Relaxed structures: LaFe3Ge2

In LaFe3Ge2, one Ge atom in 12 was replaced by Ga, As or In. All runs used one cell of 36 atoms, in which the atoms and the lattice relaxed.

LaFe3Ge2 (P63/mmc), spin-polarized, relaxed in PBEsol:
{"group": "P6_3/mmc", "cell": {"a": 3.998, "c": 13.956}, "sites": [["Fe", "2a", 0, 0, 0], ["Fe", "4f", "1/3", "2/3", 0.0611], ["Ge", "4f", "1/3", "2/3", 0.6076], ["La", "2b", 0, 0, 0.25]]}

Ga substituting for Ge in LaFe3Ge2 (P63/mmc), 1 in 12, spin-polarized, relaxed in PBEsol:
{"group": "P31m", "cell": {"a": 6.927, "c": 13.988}, "sites": [["Fe", "1a", 0, 0, 0.0607], ["Fe", "1a", 0, 0, 0.4358], ["Fe", "2b", "1/3", "2/3", 0.0614], ["Fe", "2b", "1/3", "2/3", 0.439], ["Fe", "3c", 0, 0.333, 0.9393], ["Fe", "3c", 0, 0.3371, 0.5606], ["Fe", "3c", 0, 0.6667, 0.0002], ["Fe", "3c", 0, 0.6696, 0.5001], ["Ga", "1a", 0, 0, 0.607], ["Ge", "1a", 0, 0, 0.8918], ["Ge", "2b", "1/3", "2/3", 0.6079], ["Ge", "2b", "1/3", "2/3", 0.8932], ["Ge", "3c", 0, 0.3333, 0.1076], ["Ge", "3c", 0, 0.335, 0.3919], ["La", "3c", 0, 0.6646, 0.7512], ["La", "3c", 0, 0.6669, 0.2497]]}

Ga substituting for Ge in LaFe3Ge2 (P63/mmc), 1 in 12, spin-polarized, relaxed in r2SCAN (doubtful):
{"group": "P31m", "cell": {"a": 7.052, "c": 14.497}, "sites": [["Fe", "1a", 0, 0, 0.0635], ["Fe", "1a", 0, 0, 0.4345], ["Fe", "2b", "1/3", "2/3", 0.064], ["Fe", "2b", "1/3", "2/3", 0.4363], ["Fe", "3c", 0, 0.3329, 0.9364], ["Fe", "3c", 0, 0.3356, 0.5637], ["Fe", "3c", 0, 0.6664, 0.0002], ["Fe", "3c", 0, 0.668, 0.4994], ["Ga", "1a", 0, 0, 0.606], ["Ge", "1a", 0, 0, 0.8922], ["Ge", "2b", "1/3", "2/3", 0.6074], ["Ge", "2b", "1/3", "2/3", 0.8934], ["Ge", "3c", 0, 0.3331, 0.1072], ["Ge", "3c", 0, 0.3335, 0.393], ["La", "3c", 0, 0.6643, 0.7507], ["La", "3c", 0, 0.6662, 0.2501]]}

As substituting for Ge in LaFe3Ge2 (P63/mmc), 1 in 12, spin-polarized, relaxed in PBEsol:
{"group": "P31m", "cell": {"a": 6.923, "c": 13.917}, "sites": [["As", "1a", 0, 0, 0.6099], ["Fe", "1a", 0, 0, 0.0611], ["Fe", "1a", 0, 0, 0.4448], ["Fe", "2b", "1/3", "2/3", 0.061], ["Fe", "2b", "1/3", "2/3", 0.4378], ["Fe", "3c", 0, 0.3283, 0.5619], ["Fe", "3c", 0, 0.3333, 0.9383], ["Fe", "3c", 0, 0.6607, 0.4991], ["Fe", "3c", 0, 0.6663, 0.9997], ["Ge", "1a", 0, 0, 0.8925], ["Ge", "2b", "1/3", "2/3", 0.6069], ["Ge", "2b", "1/3", "2/3", 0.8917], ["Ge", "3c", 0, 0.3294, 0.3928], ["Ge", "3c", 0, 0.3327, 0.1076], ["La", "3c", 0, 0.6653, 0.2503], ["La", "3c", 0, 0.6671, 0.7491]]}

As substituting for Ge in LaFe3Ge2 (P63/mmc), 1 in 12, spin-polarized, relaxed in r2SCAN (doubtful):
{"group": "P31m", "cell": {"a": 7.038, "c": 14.498}, "sites": [["As", "1a", 0, 0, 0.6097], ["Fe", "1a", 0, 0, 0.0636], ["Fe", "1a", 0, 0, 0.4383], ["Fe", "2b", "1/3", "2/3", 0.0635], ["Fe", "2b", "1/3", "2/3", 0.4362], ["Fe", "3c", 0, 0.33, 0.5643], ["Fe", "3c", 0, 0.3335, 0.9358], ["Fe", "3c", 0, 0.6632, 0.4999], ["Fe", "3c", 0, 0.6667, 0.9997], ["Ge", "1a", 0, 0, 0.893], ["Ge", "2b", "1/3", "2/3", 0.6067], ["Ge", "2b", "1/3", "2/3", 0.8927], ["Ge", "3c", 0, 0.3331, 0.3929], ["Ge", "3c", 0, 0.3333, 0.1067], ["La", "3c", 0, 0.6667, 0.2499], ["La", "3c", 0, 0.6669, 0.7499]]}

In substituting for Ge in LaFe3Ge2 (P63/mmc), 1 in 12, spin-polarized, relaxed in PBEsol:
{"group": "P31m", "cell": {"a": 6.951, "c": 14.071}, "sites": [["Fe", "1a", 0, 0, 0.0592], ["Fe", "1a", 0, 0, 0.4319], ["Fe", "2b", "1/3", "2/3", 0.0637], ["Fe", "2b", "1/3", "2/3", 0.4378], ["Fe", "3c", 0, 0.3313, 0.9404], ["Fe", "3c", 0, 0.3468, 0.5569], ["Fe", "3c", 0, 0.6658, 0.0014], ["Fe", "3c", 0, 0.6703, 0.496], ["Ge", "1a", 0, 0, 0.8905], ["Ge", "2b", "1/3", "2/3", 0.6072], ["Ge", "2b", "1/3", "2/3", 0.8973], ["Ge", "3c", 0, 0.332, 0.1077], ["Ge", "3c", 0, 0.3356, 0.3898], ["In", "1a", 0, 0, 0.6155], ["La", "3c", 0, 0.6511, 0.7561], ["La", "3c", 0, 0.6667, 0.2487]]}

In substituting for Ge in LaFe3Ge2 (P63/mmc), 1 in 12, spin-polarized, relaxed in r2SCAN (doubtful):
{"group": "P31m", "cell": {"a": 7.078, "c": 14.588}, "sites": [["Fe", "1a", 0, 0, 0.0631], ["Fe", "1a", 0, 0, 0.4303], ["Fe", "2b", "1/3", "2/3", 0.0655], ["Fe", "2b", "1/3", "2/3", 0.4356], ["Fe", "3c", 0, 0.3311, 0.9377], ["Fe", "3c", 0, 0.3465, 0.5596], ["Fe", "3c", 0, 0.6657, 0.0012], ["Fe", "3c", 0, 0.6691, 0.4957], ["Ge", "1a", 0, 0, 0.8919], ["Ge", "2b", "1/3", "2/3", 0.6078], ["Ge", "2b", "1/3", "2/3", 0.8967], ["Ge", "3c", 0, 0.3325, 0.1075], ["Ge", "3c", 0, 0.3338, 0.3907], ["In", "1a", 0, 0, 0.613], ["La", "3c", 0, 0.6537, 0.7552], ["La", "3c", 0, 0.6658, 0.2493]]}
